Trigonal Hf2VO6 from first principles

Hf2VO6 was derived from Hf2TiO6 (P-3m1; itself made from HfO2 by substitution) by replacing Ti by V.

Method
The geometry is from PBEsol (our DFT code, 420 eV cutoff) under symmetry constraints. Values from the machine-learned potential PET-OMat-S follow a separate relaxation.

Computing times, on virtual CPUs of a shared Intel Xeon (Granite Rapids) server
Method | k-points | One run
PBEsol (our DFT code) | 11×11×4 | 3.3 min on 1 CPU
r2SCAN (VASP) | 11×11×4 | not given
HSE03 (our DFT code) | 6×6×2 | 59 s on 6 CPUs
PET-OMat-S | n/a | under 1 s on 1 CPU
One run is the wall time to compute the 9-atom cell from scratch, at fixed geometry with those k-points, plus any analysis of its bands, orbitals and charges, which differs between methods.

A machine-learned potential finds that this structure, once disturbed, distorts and gains at least 76 meV per atom. The density of states is a broadened average over interpolated bands, and can be 20% or more from the value at the Fermi level itself. Bulk Hf2VO6 was computed with parallel spins. At its relaxed geometry under PBEsol, the lower of two antiparallel starts ends within 15 meV per magnetic atom, so the true order is left open.

Structure
{"space_group": "P-3m1 (No. 164)", "abc_angstrom": [3.505, 3.505, 8.472], "angles": [90, 90, 120], "sites": [["O", "2c", 0, 0, 0.2353], ["O", "2d", 0.6667, 0.3333, 0.0664], ["O", "2d", 0.3333, 0.6667, 0.4128], ["V", "1a", 0, 0, 0], ["Hf", "2d", 0.6667, 0.3333, 0.3228]]}

Stability
At 0 K, PBEsol finds it unstable, with imaginary vibration at the zone centre (down to 92i cm⁻¹).

Properties
Property | PBEsol | PET-OMat-S
Formation energy (eV/atom) | −2.997 | n/a
Spin moment per atom (μB) | 0.11 | n/a
Volume per atom (Å³) | 10.02 | 10.37
Bulk modulus (GPa) | n/a | 245
Density of states at E_F (states/eV per atom) | 0.33 | n/a
Highest phonon at Γ (cm⁻¹) | 614 | 599

It has no band gap in PBEsol, and the states at the Fermi level are mainly V d.